Tetragonal Ca2SnVO6 from first principles

Ca2SnVO6 was modelled from Ca2TiMnO6 (P4/mmm; itself made from SrTiO3 by substitution) by replacing Mn by V, then replacing Ti by Sn.

Method
PBEsol: plane-wave DFT, gave the structure
PET-OMat-S: machine-learned potential, relaxed for itself

Computing times, on virtual CPUs of a shared Intel Xeon (Granite Rapids) server
Method | k-points | One run
PBEsol | 8×8×4 | 68 s on 1 CPU
HSE06 | 5×5×2 | 6.8 min on 1 CPU
PET-OMat-S | n/a | under 1 s on 1 CPU
One run is the wall time to compute the 10-atom cell from scratch, at fixed geometry with those k-points, plus any analysis of its bands, orbitals and charges, which differs between methods.

A machine-learned potential finds that this structure, once disturbed, distorts and gains at least 121 meV per atom. The density of states is a broadened average over interpolated bands, and can be 20% or more from the value at the Fermi level itself. In a related crystal, the spin moment per atom and density of states at E_F still moved on a denser k-mesh. PBEsol often misses the gap of magnetic compounds like this one. Bulk Ca2SnVO6 was computed with parallel spins. At its relaxed geometry under PBEsol, the lower of two antiparallel starts ends within 15 meV per magnetic atom, so the true order is left open.

Properties
Method | Formation energy (eV/atom) | Spin moment per atom (μB) | Volume per atom (Å³) | Density of states at E_F (states/eV per atom)
PBEsol | −2.429 | 0.07 | 11.88 | 0.38
PET-OMat-S | n/a | n/a | 12.52 | n/a

It has no band gap in PBEsol.

Stability
At 0 K, PET-OMat-S finds it unstable, with imaginary vibration at the zone centre (down to 130i cm⁻¹).

Structure
data_Ca2SnVO6
_symmetry_space_group_name_H-M 'P4/mmm'
_symmetry_Int_Tables_number 123
_cell_length_a 3.899
_cell_length_b 3.899
_cell_length_c 7.815
_cell_angle_alpha 90
_cell_angle_beta 90
_cell_angle_gamma 90
loop_
_atom_site_label
_atom_site_fract_x
_atom_site_fract_y
_atom_site_fract_z
O1 0 0.5 0
O2 0.5 0.5 0.262
O3 0 0.5 0.5
Ca1 0 0 0.2702
Sn1 0.5 0.5 0
V1 0.5 0.5 0.5